Relaxed structures: Ba2ScTaO6

In Ba2ScTaO6, every Ba atom was replaced by Ca, Sn or Pb. Each began in the structure of Ba2ScTaO6, and the atoms and the lattice relaxed within its symmetry.

Pb2ScTaO6 (P4/mmm), unstable to distortion according to a learned potential, relaxed in LDA (VASP):
{"group": "P4/mmm", "cell": {"a": 4.009, "c": 8.094}, "sites": [["O", "2e", 0, 0.5, 0.5], ["O", "2f", 0, 0.5, 0], ["O", "2g", 0, 0, 0.2588], ["Pb", "2h", 0.5, 0.5, 0.219], ["Sc", "1a", 0, 0, 0], ["Ta", "1b", 0, 0, 0.5]]}

Pb2ScTaO6 (P4/mmm), held on the lattice of Ba2ScTaO6, relaxed in LDA (VASP):
{"group": "P4/mmm", "cell": {"a": 4.063, "c": 8.23}, "sites": [["O", "2e", 0, 0.5, 0.5], ["O", "2f", 0, 0.5, 0], ["O", "2g", 0, 0, 0.2605], ["Pb", "2h", 0.5, 0.5, 0.218], ["Sc", "1a", 0, 0, 0], ["Ta", "1b", 0, 0, 0.5]]}
